Relaxed structures: Na2AcYSe4

In Na2AcYSe4, one Na atom in 8 (site 1 of 2) was replaced by Cd or Pb. All runs used one cell of 32 atoms, in which the atoms and the lattice relaxed.

Na2AcYSe4 (P2/m), relaxed in PBEsol (our DFT code):
{"group": "P2/m", "cell": {"a": 7.322, "b": 4.274, "c": 7.426, "beta": 109.74}, "sites": [["Ac", "1g", 0.5, 0, 0.5], ["Na", "1a", 0, 0, 0], ["Na", "1f", 0, 0.5, 0.5], ["Se", "2m", 0.2669, 0, 0.7716], ["Se", "2n", 0.2581, 0.5, 0.2336], ["Y", "1e", 0.5, 0.5, 0]]}

Na2AcYSe4 (P2/m), relaxed in HSE06 (VASP):
{"group": "P2/m", "cell": {"a": 7.408, "b": 4.31, "c": 7.481, "beta": 109.61}, "sites": [["Ac", "1g", 0.5, 0, 0.5], ["Na", "1a", 0, 0, 0], ["Na", "1f", 0, 0.5, 0.5], ["Se", "2m", 0.2681, 0, 0.7719], ["Se", "2n", 0.2597, 0.5, 0.2346], ["Y", "1e", 0.5, 0.5, 0]]}

Cd substituting for Na (site 1 of 2) in Na2AcYSe4 (P2/m), 1 in 8, relaxed in r2SCAN (our DFT code):
{"group": "C2/m", "cell": {"a": 17.145, "b": 8.587, "c": 12.119, "beta": 90.71}, "sites": [["Ac", "2c", 0, 0, 0.5], ["Ac", "2d", 0, 0.5, 0.5], ["Ac", "4i", 0.2456, 0.5, 0.9964], ["Cd", "2a", 0, 0, 0], ["Na", "2b", 0, 0.5, 0], ["Na", "4i", 0.2498, 0.5, 0.4985], ["Na", "8j", 0.1247, 0.2485, 0.749], ["Se", "4i", 0.0096, 0, 0.2432], ["Se", "4i", 0.0102, 0.5, 0.2462], ["Se", "4i", 0.2417, 0.5, 0.2507], ["Se", "4i", 0.2425, 0, 0.255], ["Se", "8j", 0.1207, 0.2406, 0.0112], ["Se", "8j", 0.1275, 0.2495, 0.4901], ["Y", "8j", 0.1267, 0.2504, 0.2518]]}

Cd substituting for Na (site 1 of 2) in Na2AcYSe4 (P2/m), 1 in 8, relaxed in PBEsol (our DFT code):
{"group": "C2/m", "cell": {"a": 16.944, "b": 8.489, "c": 11.983, "beta": 90.76}, "sites": [["Ac", "2c", 0, 0, 0.5], ["Ac", "2d", 0, 0.5, 0.5], ["Ac", "4i", 0.2449, 0.5, 0.9959], ["Cd", "2a", 0, 0, 0], ["Na", "2b", 0, 0.5, 0], ["Na", "4i", 0.2498, 0.5, 0.498], ["Na", "8j", 0.1247, 0.2486, 0.7489], ["Se", "4i", 0.0092, 0, 0.2424], ["Se", "4i", 0.0101, 0.5, 0.246], ["Se", "4i", 0.2415, 0.5, 0.2502], ["Se", "4i", 0.2424, 0, 0.2555], ["Se", "8j", 0.1199, 0.2391, 0.0105], ["Se", "8j", 0.1278, 0.2494, 0.49], ["Y", "8j", 0.1266, 0.2504, 0.2518]]}

Cd substituting for Na (site 1 of 2) in Na2AcYSe4 (P2/m), 1 in 8, relaxed in HSE06 (VASP):
{"group": "C2/m", "cell": {"a": 17.179, "b": 8.586, "c": 12.11, "beta": 90.24}, "sites": [["Ac", "2c", 0, 0, 0.5], ["Ac", "2d", 0, 0.5, 0.5], ["Ac", "4i", 0.2466, 0.5, 0.9971], ["Cd", "2a", 0, 0, 0], ["Na", "2b", 0, 0.5, 0], ["Na", "4i", 0.2499, 0.5, 0.4988], ["Na", "8j", 0.1242, 0.2488, 0.7494], ["Se", "4i", 0.011, 0, 0.2439], ["Se", "4i", 0.0113, 0.5, 0.247], ["Se", "4i", 0.2415, 0.5, 0.2508], ["Se", "4i", 0.2419, 0, 0.2542], ["Se", "8j", 0.122, 0.2425, 0.0128], ["Se", "8j", 0.1265, 0.2497, 0.4896], ["Y", "8j", 0.127, 0.2504, 0.252]]}

Pb substituting for Na (site 1 of 2) in Na2AcYSe4 (P2/m), 1 in 8, relaxed in r2SCAN (our DFT code):
{"group": "C2/m", "cell": {"a": 17.275, "b": 8.606, "c": 12.187, "beta": 90.41}, "sites": [["Ac", "2c", 0, 0, 0.5], ["Ac", "2d", 0, 0.5, 0.5], ["Ac", "4i", 0.2497, 0, 0.0006], ["Na", "2b", 0, 0.5, 0], ["Na", "4i", 0.2499, 0, 0.4999], ["Na", "8j", 0.1267, 0.2543, 0.7449], ["Pb", "2a", 0, 0, 0], ["Se", "4i", 0.0098, 0, 0.2484], ["Se", "4i", 0.0103, 0.5, 0.2469], ["Se", "4i", 0.2408, 0, 0.2525], ["Se", "4i", 0.2423, 0.5, 0.252], ["Se", "8j", 0.1228, 0.2514, 0.0112], ["Se", "8j", 0.1275, 0.2496, 0.4898], ["Y", "8j", 0.1268, 0.2527, 0.2535]]}

Pb substituting for Na (site 1 of 2) in Na2AcYSe4 (P2/m), 1 in 8, relaxed in PBEsol (our DFT code):
{"group": "C2/m", "cell": {"a": 17.105, "b": 8.507, "c": 12.063, "beta": 90.34}, "sites": [["Ac", "2c", 0, 0, 0.5], ["Ac", "2d", 0, 0.5, 0.5], ["Ac", "4i", 0.2496, 0, 0.0004], ["Na", "2b", 0, 0.5, 0], ["Na", "4i", 0.2499, 0, 0.4999], ["Na", "8j", 0.1262, 0.2541, 0.7455], ["Pb", "2a", 0, 0, 0], ["Se", "4i", 0.0104, 0, 0.2479], ["Se", "4i", 0.0105, 0.5, 0.2468], ["Se", "4i", 0.2408, 0, 0.2524], ["Se", "4i", 0.2423, 0.5, 0.2521], ["Se", "8j", 0.1227, 0.2515, 0.0113], ["Se", "8j", 0.1276, 0.2498, 0.4894], ["Y", "8j", 0.1269, 0.2526, 0.2533]]}

Pb substituting for Na (site 1 of 2) in Na2AcYSe4 (P2/m), 1 in 8, relaxed in HSE06 (VASP):
{"group": "C2/m", "cell": {"a": 17.304, "b": 8.578, "c": 12.158, "beta": 90.14}, "sites": [["Ac", "2c", 0, 0, 0.5], ["Ac", "2d", 0, 0.5, 0.5], ["Ac", "4i", 0.2497, 0, 0.0004], ["Na", "2b", 0, 0.5, 0], ["Na", "4i", 0.2499, 0, 0.4999], ["Na", "8j", 0.127, 0.2546, 0.7451], ["Pb", "2a", 0, 0, 0], ["Se", "4i", 0.0107, 0, 0.2484], ["Se", "4i", 0.0111, 0.5, 0.2475], ["Se", "4i", 0.24, 0, 0.252], ["Se", "4i", 0.2413, 0.5, 0.2517], ["Se", "8j", 0.1228, 0.251, 0.0115], ["Se", "8j", 0.1268, 0.2496, 0.4896], ["Y", "8j", 0.1267, 0.2526, 0.2529]]}
